TaW2Ti (C2/m)

This crystal was derived from TaW2Mo (C2/m) by replacing Mo by Ti.

Method
We optimised the atoms and lattice with plane-wave r2SCAN, keeping the symmetry. For comparison we relaxed it with the hybrid HSE06.

Computing times, on virtual CPUs of a shared Intel Xeon server
Method | k-points | One run
r2SCAN | 8×8×13 | 2.2 min on 1 CPU
r2SCAN+rVV10+SOC | 8×8×13 | 96 s on 2 CPUs
HISS | 7×7×11 | 76 s on 4 CPUs
HSE06 | 7×7×11 | 68 s on 4 CPUs
PBEsol+DMFT (w2dynamics) | 12×8×8 | not given
One run is the wall time to compute the 4-atom cell from scratch, at fixed geometry with those k-points, plus any analysis of its bands, orbitals and charges, which differs between methods. DMFT's k-points and times are for primitive cells, which can have fewer atoms, and one run covers its bands and all the iterations of its loop.

The plasma energy is the unscreened one, from the bands' slopes on the Fermi surface, which was sampled on a fine grid of its own, and not on the k-mesh. It is not the plasmon's energy, which is shifted by transitions between bands. Among metals that have been measured, Drude fits to optical data mostly come within 10% of such values for simple and noble metals. They are up to about 40% lower for transition metals and their compounds, and lower still for strongly correlated ones. The mean over directions is a root mean square. Spin-orbit coupling can matter with Ta and W: in tests on metals with 5d elements, it lowered the plasma energy by 5% typically and 17% at most. The resistivity is only the part that phonons cause in a perfect, ordered crystal, by the Boltzmann equation with harmonic phonons and no thermal expansion. In tests, half of 74 compounds measured 1.1 to 2 times r2SCAN's value, or 1.2 to 2.1 times PBEsol's, in part from their defects. A quarter measured more, carbides often several times as much, and a few about a third less than was computed. Spin-orbit coupling is left out, and can matter with Ta or W: in tests with Ta, W, Re, Ir and Pt, leaving it out put the resistivity 4 to 36% low. The mean over directions is the inverse of the mean conductivity, and is near a polycrystal's value. HSE06 tends to make a metal's bands too wide and its moments too large, so a GGA is often nearer to measurement.

Structure
data_TaW2Ti
_symmetry_space_group_name_H-M 'C2/m'
_symmetry_Int_Tables_number 12
_cell_length_a 5.57
_cell_length_b 9.002
_cell_length_c 2.786
_cell_angle_alpha 90
_cell_angle_beta 109.95
_cell_angle_gamma 90
loop_
_atom_site_label
_atom_site_fract_x
_atom_site_fract_y
_atom_site_fract_z
Ti1 0 0.5 0
Ta1 0 0 0
W1 0.25 0.25 0.5

Stability
At 0 K, r2SCAN finds no imaginary vibration in a supercell of 80 atoms.

Properties
Property | r2SCAN | HSE06
Formation energy (eV/atom) | −0.017 | 0.008
Volume per atom (Å³) | 16.42 | 16.39
Resistivity from phonons at 300 K (mean over directions), in μΩ cm | 14.54 | n/a
Drude plasma energy (mean over directions), in eV | 6.89 | n/a

It has no band gap in r2SCAN, and the states at the Fermi level are mainly Ti d and W d. It has none in HISS or HSE06 either. Dynamical mean-field theory (PBEsol+DMFT in w2dynamics; U = 3.7 eV and J = 0.57 eV on Ti d) describes the paramagnet at 600 K. Such results depend on U and J. The paramagnet is a Fermi liquid. It has a mass enhancement of 1.1 and no large unscreened d moment.